Crystal record: Mg6TeS2Se3 (C2)

This crystal was modelled from Zn2SSe (P-4m2) by replacing 33.3% of the S by Te in an ordered pattern, then replacing Zn by Mg.

Structure relaxed by PBEsol in the program VASP. Also run on that structure: mBJ (VASP). Relaxed separately: the machine-learned potential PET-OMAD-S.

Computing times, on virtual CPUs of a shared server
Method | k-points | One run
PBEsol (VASP) | 5×5×4 | 4.1 min on 1 CPU
mBJ (VASP) | 5×5×4 | 6.6 min on 1 CPU
PET-OMAD-S | n/a | under 1 s on 1 CPU
One run is the wall time to compute the 12-atom cell from scratch, at fixed geometry with those k-points, plus any analysis of its bands, orbitals and charges, which differs between methods.

Spin-orbit coupling is left out of the properties listed below, though the crystal holds Te. The formation energy's elemental references include the S8 molecule.

data_Mg6TeS2Se3
_symmetry_space_group_name_H-M 'C2'
_symmetry_Int_Tables_number 5
_cell_length_a 13.227
_cell_length_b 5.907
_cell_length_c 8.386
_cell_angle_alpha 90
_cell_angle_beta 108.43
_cell_angle_gamma 90
loop_
_atom_site_label
_atom_site_fract_x
_atom_site_fract_y
_atom_site_fract_z
Te1 0 0.8375 0.5
S1 0.3289 0.8317 0.1568
Mg1 0.1712 0.0778 0.077
Mg2 0.1778 0.1128 0.5968
Mg3 0.4929 0.0606 0.2336
Se1 0 0.834 0
Se2 0.1665 0.3314 0.3253

Property | Method and value
Band gap (eV) | PBEsol gives 2.28, mBJ gives 3.70
Formation energy (eV/atom) | PBEsol gives −1.202, PET-OMAD-S gives −1.206
Volume per atom (Å³) | PBEsol gives 25.90, PET-OMAD-S gives 25.90
Bulk modulus (GPa) | PET-OMAD-S gives 46
Harmonic-mean electron mass (m_e) | PBEsol gives 0.200

In PBEsol the gap is nearly direct; the valence edge is mainly Te p and Se p. Local-orbital PBE in the program CP2K has no result, as it failed a test of convergence.

At 0 K, PET-OMAD-S finds no imaginary vibration in a supercell of 24 atoms.